Relaxed structures: Si3N4

In Si3N4, one N atom in 16 (site 2 of 2) was replaced by C or O. All runs used one cell of 28 atoms, in which the atoms and the lattice relaxed.

C substituting for N (site 2 of 2) in Si3N4 (P63/m), 1 in 16, spin-polarized, relaxed in r2SCAN (VASP):
28
Lattice="0 0 5.8457 7.6388 0.0259 0 -3.797 6.5908 0" pbc="T T T"
Si 5.217 1.177 0.729
Si 2.226 1.529 0.725
N -1.019 2.188 0.735
N 3.82 2.2 0.711
Si 4.016 3.92 0.694
N 2.431 4.632 0.719
N -1.371 6.402 0.722
N 5.247 0.227 2.192
N 1.393 1.971 2.192
Si -0.193 2.683 2.192
N 0.05 4.398 2.192
C 4.868 4.435 2.192
Si 1.632 5.085 2.192
Si -1.304 5.464 2.192
N -1.019 2.188 3.649
Si 5.217 1.177 3.655
Si 2.226 1.529 3.659
N 3.82 2.2 3.674
Si 4.016 3.92 3.69
N 2.431 4.632 3.665
N -1.371 6.402 3.663
N 5.255 0.23 5.115
N 1.378 1.978 5.115
Si -0.209 2.687 5.115
N -0.003 4.405 5.115
N 4.837 4.444 5.115
Si 1.59 5.092 5.115
Si -1.396 5.438 5.115

O substituting for N (site 2 of 2) in Si3N4 (P63/m), 1 in 16, spin-polarized, relaxed in r2SCAN (VASP):
28
Lattice="0 0 5.8386 7.6173 -0.0083 0 -3.8158 6.6116 0" pbc="T T T"
Si 5.194 1.154 0.731
Si 2.214 1.513 0.722
N -1.022 2.189 0.733
N 3.808 2.192 0.73
Si 3.978 3.902 0.657
N 2.422 4.645 0.734
N -1.425 6.395 0.735
N 5.212 0.204 2.189
N 1.382 1.965 2.189
Si -0.202 2.67 2.189
N -0.004 4.396 2.189
O 4.822 4.427 2.189
Si 1.589 5.089 2.189
Si -1.351 5.464 2.189
Si 5.194 1.154 3.648
N -1.022 2.189 3.646
N 3.808 2.192 3.649
N 2.422 4.645 3.645
N -1.425 6.395 3.644
Si 2.214 1.513 3.657
Si 3.978 3.902 3.722
N 5.226 0.207 5.109
N 1.37 1.973 5.109
Si -0.213 2.687 5.109
N 0 4.407 5.109
N 4.837 4.435 5.109
Si 1.591 5.091 5.109
Si -1.377 5.451 5.109

O substituting for N (site 2 of 2) in Si3N4 (P63/m), 1 in 16, spin-polarized, relaxed in PBE (VASP):
28
Lattice="0 0 5.8778 7.6822 -0.0048 0 -3.8452 6.6597 0" pbc="T T T"
Si 5.236 1.163 0.735
Si 2.233 1.528 0.725
N -1.033 2.202 0.739
N 3.84 2.21 0.731
Si 4.016 3.934 0.667
N 2.446 4.679 0.735
N -1.431 6.447 0.738
N 5.256 0.204 2.204
N 1.393 1.98 2.204
Si -0.203 2.69 2.204
N 0.006 4.427 2.204
O 4.874 4.472 2.204
Si 1.609 5.124 2.204
Si -1.345 5.512 2.204
Si 5.236 1.163 3.673
Si 2.233 1.528 3.683
N -1.033 2.202 3.67
N 3.84 2.21 3.677
Si 4.016 3.934 3.742
N 2.446 4.679 3.673
N -1.431 6.447 3.671
N 5.272 0.209 5.143
N 1.377 1.99 5.143
Si -0.219 2.707 5.143
N -0.003 4.44 5.143
N 4.876 4.471 5.143
Si 1.602 5.127 5.143
Si -1.39 5.491 5.143
